Relaxed structures: PdNi

The outermost plane of Pd on both faces of a (100) film of PdNi was replaced by Cu, Pt or Au. The film has 12 atoms in its cell. They relaxed, at the in-plane lattice that an earlier step gave it.

A (100) film of PdNi, about 13 Å thick ({111} on the underlying cubic axes), spin-polarized, relaxed in PBEsol (VASP):
12
Lattice="2.6613 0 0 0 4.4378 0 0 0 23.7938" pbc="T T F"
Pd 1.331 0.836 6.499
Ni 0 3.036 6.687
Ni 1.331 2.374 8.607
Pd 0 0.118 8.765
Pd 0 1.907 10.768
Ni 1.331 4.079 10.91
Ni 0 3.397 12.883
Pd 1.331 1.131 13.025
Pd 1.331 2.919 15.028
Ni 0 0.664 15.187
Ni 1.331 0.002 17.106
Pd 0 2.201 17.295

A (100) film of PdNi, about 13 Å thick ({111} on the underlying cubic axes), with Cu for the outermost Pd, spin-polarized, relaxed in PBEsol (VASP):
12
Lattice="2.6613 0 0 0 4.4378 0 0 0 23.7995" pbc="T T F"
Cu 1.331 0.83 6.629
Ni 0 3.005 6.733
Ni 1.331 2.386 8.63
Pd 0 0.141 8.737
Pd 0 1.898 10.774
Ni 1.331 4.071 10.916
Ni 0 3.404 12.884
Pd 1.331 1.14 13.026
Pd 1.331 2.897 15.062
Ni 0 0.651 15.169
Ni 1.331 0.032 17.066
Cu 0 2.207 17.17

A (100) film of PdNi, about 13 Å thick ({111} on the underlying cubic axes), with Pt for the outermost Pd, spin-polarized, relaxed in PBEsol (VASP):
12
Lattice="2.6613 0 0 0 4.4378 0 0 0 23.7995" pbc="T T F"
Pt 1.331 0.867 6.524
Ni 0 3.074 6.62
Ni 1.331 2.364 8.592
Pd 0 0.099 8.778
Pd 0 1.908 10.769
Ni 1.331 4.08 10.916
Ni 0 3.395 12.884
Pd 1.331 1.129 13.031
Pd 1.331 2.939 15.022
Ni 0 0.673 15.208
Ni 1.331 4.402 17.18
Pt 0 2.171 17.276

A (100) film of PdNi, about 13 Å thick ({111} on the underlying cubic axes), with Au for the outermost Pd, spin-polarized, relaxed in PBEsol (VASP):
12
Lattice="2.6613 0 0 0 4.4378 0 0 0 23.7995" pbc="T T F"
Au 1.331 0.8 6.373
Ni 0 3.003 6.68
Ni 1.331 2.362 8.626
Pd 0 0.109 8.758
Pd 0 1.895 10.773
Ni 1.331 4.067 10.92
Ni 0 3.409 12.88
Pd 1.331 1.143 13.026
Pd 1.331 2.928 15.041
Ni 0 0.676 15.174
Ni 1.331 0.035 17.12
Au 0 2.238 17.427
